Trigonal Ca3Zn5O8 from first principles

This crystal was derived from Mg3Zn5O8 (P3m1; itself made from ZnO by substitution) by replacing Mg by Ca.

Method
Structure relaxed by r2SCAN in our DFT code. Also run on that structure: G0W0@HSE06 (VASP).

Computing times, on virtual CPUs of a shared AMD EPYC server
Method | k-points | One run
r2SCAN (our DFT code) | 10×10×2 | 2.3 min on 1 CPU
r2SCAN+rVV10 (our DFT code) | 10×10×2 | 72 s on 1 CPU
HSE06 (our DFT code) | 6×6×1 | 76 s on 2 CPUs
HSE03 (VASP) | 6×6×1 | not given
G0W0@HSE06 (VASP) | 3×3×1 | not given
evGW0@PBEsol (VASP) | 3×3×1 | not given
G0W0+BSE (VASP) | 9×9×1 | not given
One run is the wall time to compute the 16-atom cell from scratch, at fixed geometry with those k-points, plus any analysis of its bands, orbitals and charges, which differs between methods. The time of a method with +BSE in its name includes its semilocal bands and screening, but not the run whose gap it borrows.

The G0W0@HSE06 gap is rough, as its basis and k-mesh aren't fully converged. For the thermal conductivity, force constants were fitted to randomly displaced supercells, with k-meshes of their own, for the phonons' Boltzmann equation with three-phonon, four-phonon and isotope scattering. The crystal is perfect, ordered and at its 0 K volume, and conduction and scattering by electrons are left out. With r2SCAN or PBEsol, half of about 90 measured crystals came within a fifth and nine in ten within a factor of 2, not counting the softest and most anharmonic, for which no value is given. Heat that tunnels between modes is added, by Wigner's formula. A random alloy can conduct several times less than an ordered one, and tens of times less if its masses differ widely.

Properties
Property | r2SCAN | G0W0@HSE06
Band gap (eV) | 1.53 | 3.23
Formation energy (eV/atom) | −2.066 | n/a
Volume per atom (Å³) | 13.80 | n/a
Mean lattice thermal conductivity at 300 K (W/(m K)) | 6.91 | n/a

In r2SCAN the gap is direct; the valence edge is mainly O p and Zn d; the conduction edge is mainly Zn s and O s. The self-consistent evGW0@PBEsol in the program VASP gives a band gap of 2.84 eV. Excitons were added by the Bethe-Salpeter equation (G0W0+BSE, in VASP), on r2SCAN bands moved rigidly to the gap of G0W0@HSE06. The equation's k-mesh and limited bands can put its refractive index 5% off, or 10% near the absorption edge. Too narrow a borrowed gap puts the excitons too low by as much, and an index too high. In G0W0+BSE, the mean refractive index at 589 nm is 2.03.

Stability
At 0 K, r2SCAN finds no imaginary vibration at the zone centre, though PBEsol in our DFT code finds a vibration that is very soft or unstable.

Structure
The crystal is trigonal (P3m1). Its primitive cell in POSCAR format:
Ca3Zn5O8
1.0
3.4271 0 0
-1.7136 2.968 0
0 0 21.7151
O Ca Zn
8 3 5
Direct
0.6667 0.3333 0.2186
0.3333 0.6667 0.1038
0.6667 0.3333 0.4769
0.3333 0.6667 0.3613
0.6667 0.3333 0.7037
0.3333 0.6667 0.5907
0.6667 0.3333 0.9612
0.3333 0.6667 0.8464
0.3333 0.6667 0.9985
0.3333 0.6667 0.2559
0.3333 0.6667 0.7411
0.6667 0.3333 0.1293
0.6667 0.3333 0.3868
0.6667 0.3333 0.6141
0.3333 0.6667 0.5003
0.6667 0.3333 0.8719